Relaxed structures: TaNiGa

Films of TaNiGa with (10-10) faces were cut to different thicknesses. Each has the bulk's composition, and bare surfaces. Indices refer to the conventional cell of the ordered crystal (P-62m). The in-plane lattice was held at the bulk's, and all atoms relaxed.

TaNiGa (P-62m), relaxed in r2SCAN+rVV10:
{"group": "P-62m", "cell": {"a": 6.275, "c": 3.676}, "sites": [["Ga", "3g", 0, 0.7464, 0.5], ["Ni", "1a", 0, 0, 0], ["Ni", "2d", "1/3", "2/3", 0.5], ["Ta", "3f", 0, 0.4138, 0]]}

The (10-10) surface of TaNiGa (P-62m), 5.4 Å film, relaxed in r2SCAN:
9
Lattice="3.6862 0 0 0 6.2938 0 0 0 17.492" pbc="T T F"
Ta 0 1.777 6.757
Ni 1.843 0.027 7.024
Ga 1.843 3.924 7.075
Ga 1.843 1.652 8.746
Ni 0 3.215 8.746
Ta 0 5.707 8.746
Ga 1.843 3.924 10.417
Ni 1.843 0.027 10.468
Ta 0 1.777 10.735

The (10-10) surface of TaNiGa (P-62m), 5.4 Å film, relaxed in PBEsol:
9
Lattice="3.6652 0 0 0 6.2786 0 0 0 17.492" pbc="T T F"
Ta 0 1.763 6.769
Ni 1.833 0.022 7.019
Ga 1.833 3.915 7.077
Ga 1.833 1.647 8.746
Ni 0 3.213 8.746
Ta 0 5.714 8.746
Ga 1.833 3.915 10.415
Ni 1.833 0.022 10.473
Ta 0 1.763 10.723

The (10-10) surface of TaNiGa (P-62m), 5.4 Å film, relaxed in r2SCAN+rVV10:
9
Lattice="3.6758 0 0 0 6.2749 0 0 0 17.492" pbc="T T F"
Ta 0 1.773 6.755
Ni 1.838 0.027 7.023
Ga 1.838 3.912 7.082
Ga 1.838 1.645 8.746
Ni 0 3.202 8.746
Ta 0 5.689 8.746
Ga 1.838 3.912 10.41
Ni 1.838 0.027 10.469
Ta 0 1.773 10.737

The (10-10) surface of TaNiGa (P-62m), 10.9 Å film, relaxed in r2SCAN:
18
Lattice="3.6862 0 0 0 6.2938 0 0 0 22.9276" pbc="T T F"
Ta 0 1.79 6.751
Ni 1.843 0.071 6.961
Ga 1.843 3.942 7.14
Ta 0 5.739 8.673
Ga 1.843 1.582 8.828
Ni 0 3.171 8.777
Ga 1.843 3.933 10.133
Ni 1.843 6.265 10.53
Ta 0 1.829 11.029
Ta 0 4.976 11.898
Ni 1.843 3.118 12.398
Ga 1.843 0.786 12.795
Ga 1.843 4.729 14.099
Ni 0 0.024 14.15
Ta 0 2.592 14.255
Ga 1.843 0.795 15.788
Ni 1.843 3.218 15.967
Ta 0 4.937 16.177

The (10-10) surface of TaNiGa (P-62m), 10.9 Å film, relaxed in PBEsol:
18
Lattice="3.6652 0 0 0 6.2786 0 0 0 22.9276" pbc="T T F"
Ta 0 1.772 6.77
Ni 1.833 0.056 6.976
Ga 1.833 3.927 7.133
Ta 0 5.729 8.684
Ga 1.833 1.58 8.834
Ni 0 3.168 8.779
Ga 1.833 3.931 10.138
Ni 1.833 6.256 10.534
Ta 0 1.834 11.024
Ta 0 4.973 11.904
Ni 1.833 3.117 12.393
Ga 1.833 0.792 12.79
Ni 0 0.029 14.148
Ga 1.833 4.719 14.093
Ta 0 2.59 14.244
Ga 1.833 0.787 15.794
Ni 1.833 3.196 15.952
Ta 0 4.911 16.158

The (10-10) surface of TaNiGa (P-62m), 10.9 Å film, relaxed in r2SCAN+rVV10:
18
Lattice="3.6758 0 0 0 6.2749 0 0 0 22.9276" pbc="T T F"
Ta 0 1.788 6.755
Ni 1.838 0.071 6.969
Ga 1.838 3.931 7.153
Ta 0 5.721 8.682
Ga 1.838 1.577 8.834
Ni 0 3.16 8.785
Ga 1.838 3.919 10.135
Ni 1.838 6.246 10.533
Ta 0 1.822 11.031
Ta 0 4.96 11.897
Ni 1.838 3.109 12.395
Ga 1.838 0.782 12.792
Ni 0 0.023 14.143
Ga 1.838 4.715 14.094
Ta 0 2.584 14.245
Ga 1.838 0.794 15.775
Ni 1.838 3.209 15.959
Ta 0 4.925 16.173

The (10-10) surface of TaNiGa (P-62m), 16.3 Å film, relaxed in r2SCAN:
27
Lattice="3.6862 0 0 0 6.2938 0 0 0 28.3632" pbc="T T F"
Ta 0 1.794 6.733
Ni 1.843 0.082 6.956
Ga 1.843 3.952 7.128
Ta 0 5.74 8.67
Ga 1.843 1.586 8.817
Ni 0 3.176 8.762
Ga 1.843 3.952 10.114
Ni 1.843 6.28 10.54
Ta 0 1.852 10.994
Ta 0 4.97 11.899
Ni 1.843 3.123 12.376
Ga 1.843 0.772 12.791
Ta 0 2.591 14.182
Ga 1.843 4.683 14.182
Ni 0 6.283 14.182
Ga 1.843 0.772 15.572
Ni 1.843 3.123 15.987
Ta 0 4.97 16.464
Ta 0 1.852 17.369
Ni 1.843 6.28 17.823
Ga 1.843 3.952 18.249
Ga 1.843 1.586 19.546
Ni 0 3.176 19.601
Ta 0 5.74 19.694
Ga 1.843 3.952 21.235
Ni 1.843 0.082 21.407
Ta 0 1.794 21.63

The (10-10) surface of TaNiGa (P-62m), 16.3 Å film, relaxed in PBEsol:
27
Lattice="3.6652 0 0 0 6.2786 0 0 0 28.3632" pbc="T T F"
Ta 0 1.772 6.761
Ni 1.833 0.062 6.977
Ga 1.833 3.932 7.129
Ta 0 5.729 8.687
Ga 1.833 1.581 8.83
Ni 0 3.171 8.772
Ga 1.833 3.949 10.126
Ni 1.833 6.269 10.552
Ta 0 1.855 10.998
Ta 0 4.966 11.91
Ni 1.833 3.122 12.38
Ga 1.833 0.778 12.792
Ta 0 2.586 14.182
Ga 1.833 4.673 14.182
Ni 0 6.272 14.182
Ga 1.833 0.778 15.571
Ni 1.833 3.122 15.983
Ta 0 4.966 16.453
Ta 0 1.855 17.365
Ni 1.833 6.269 17.811
Ga 1.833 3.949 18.237
Ga 1.833 1.581 19.533
Ni 0 3.171 19.591
Ta 0 5.729 19.677
Ga 1.833 3.932 21.234
Ni 1.833 0.062 21.386
Ta 0 1.772 21.602

The (10-10) surface of TaNiGa (P-62m), 16.3 Å film, relaxed in r2SCAN+rVV10:
27
Lattice="3.6758 0 0 0 6.2749 0 0 0 28.3632" pbc="T T F"
Ta 0 1.792 6.746
Ni 1.838 0.082 6.972
Ga 1.838 3.941 7.15
Ta 0 5.722 8.687
Ga 1.838 1.582 8.83
Ni 0 3.165 8.778
Ga 1.838 3.939 10.125
Ni 1.838 6.261 10.551
Ta 0 1.845 11.004
Ta 0 4.954 11.906
Ni 1.838 3.114 12.381
Ga 1.838 0.769 12.797
Ta 0 2.583 14.182
Ga 1.838 4.67 14.182
Ni 0 6.263 14.182
Ga 1.838 0.769 15.567
Ni 1.838 3.114 15.982
Ta 0 4.954 16.458
Ta 0 1.845 17.36
Ni 1.838 6.261 17.813
Ga 1.838 3.939 18.238
Ga 1.838 1.582 19.533
Ni 0 3.165 19.585
Ta 0 5.722 19.676
Ga 1.838 3.941 21.213
Ni 1.838 0.082 21.391
Ta 0 1.792 21.617

The (10-10) surface of TaNiGa (P-62m), 21.7 Å film, relaxed in r2SCAN:
36
Lattice="3.6862 0 0 0 6.2938 0 0 0 33.7987" pbc="T T F"
Ta 0 1.797 6.725
Ni 1.843 0.084 6.95
Ga 1.843 3.955 7.12
Ta 0 5.742 8.659
Ga 1.843 1.589 8.809
Ni 0 3.179 8.756
Ga 1.843 3.955 10.106
Ni 1.843 6.285 10.535
Ta 0 1.854 10.983
Ta 0 4.971 11.887
Ni 1.843 3.132 12.373
Ga 1.843 0.78 12.784
Ta 0 2.597 14.174
Ga 1.843 4.688 14.176
Ni 0 6.285 14.175
Ga 1.843 0.784 15.557
Ni 1.843 3.132 15.993
Ta 0 4.981 16.43
Ta 0 1.835 17.368
Ni 1.843 6.279 17.806
Ga 1.843 3.931 18.242
Ga 1.843 1.541 19.623
Ni 0 3.139 19.624
Ta 0 5.744 19.624
Ga 1.843 3.927 21.015
Ni 1.843 6.279 21.425
Ta 0 1.824 21.912
Ta 0 5.001 22.815
Ni 1.843 3.138 23.263
Ga 1.843 0.808 23.692
Ni 0 0.032 25.043
Ga 1.843 4.736 24.99
Ta 0 2.596 25.14
Ga 1.843 0.808 26.679
Ni 1.843 3.231 26.849
Ta 0 4.944 27.073

The (10-10) surface of TaNiGa (P-62m), 21.7 Å film, relaxed in PBEsol:
36
Lattice="3.6652 0 0 0 6.2786 0 0 0 33.7987" pbc="T T F"
Ta 0 1.774 6.76
Ni 1.833 0.064 6.976
Ga 1.833 3.934 7.126
Ta 0 5.731 8.683
Ga 1.833 1.582 8.829
Ni 0 3.173 8.772
Ga 1.833 3.95 10.125
Ni 1.833 6.271 10.553
Ta 0 1.856 10.995
Ta 0 4.966 11.904
Ni 1.833 3.129 12.384
Ga 1.833 0.784 12.791
Ta 0 2.59 14.181
Ga 1.833 4.677 14.183
Ni 0 6.274 14.18
Ga 1.833 0.788 15.564
Ni 1.833 3.129 15.994
Ta 0 4.976 16.427
Ta 0 1.836 17.372
Ni 1.833 6.268 17.805
Ga 1.833 3.928 18.235
Ga 1.833 1.537 19.616
Ni 0 3.134 19.619
Ta 0 5.73 19.617
Ga 1.833 3.924 21.008
Ni 1.833 6.268 21.415
Ta 0 1.826 21.895
Ta 0 4.995 22.804
Ni 1.833 3.132 23.246
Ga 1.833 0.811 23.674
Ni 0 0.033 25.027
Ga 1.833 4.721 24.97
Ta 0 2.592 25.115
Ga 1.833 0.794 26.672
Ni 1.833 3.203 26.823
Ta 0 4.913 27.039

The (10-10) surface of TaNiGa (P-62m), 21.7 Å film, relaxed in r2SCAN+rVV10:
36
Lattice="3.6758 0 0 0 6.2749 0 0 0 33.7987" pbc="T T F"
Ta 0 1.795 6.746
Ni 1.838 0.085 6.974
Ga 1.838 3.944 7.149
Ta 0 5.725 8.684
Ga 1.838 1.584 8.831
Ni 0 3.169 8.779
Ga 1.838 3.942 10.125
Ni 1.838 6.266 10.554
Ta 0 1.848 11.001
Ta 0 4.956 11.902
Ni 1.838 3.122 12.387
Ga 1.838 0.777 12.797
Ta 0 2.589 14.183
Ga 1.838 4.675 14.184
Ni 0 6.266 14.183
Ga 1.838 0.781 15.56
Ni 1.838 3.122 15.995
Ta 0 4.966 16.432
Ta 0 1.828 17.366
Ni 1.838 6.26 17.804
Ga 1.838 3.918 18.239
Ga 1.838 1.537 19.615
Ni 0 3.129 19.616
Ta 0 5.726 19.616
Ga 1.838 3.914 21.001
Ni 1.838 6.26 21.412
Ta 0 1.819 21.897
Ta 0 4.985 22.798
Ni 1.838 3.128 23.245
Ga 1.838 0.805 23.673
Ni 0 0.031 25.019
Ga 1.838 4.722 24.968
Ta 0 2.588 25.114
Ga 1.838 0.806 26.649
Ni 1.838 3.223 26.825
Ta 0 4.932 27.053
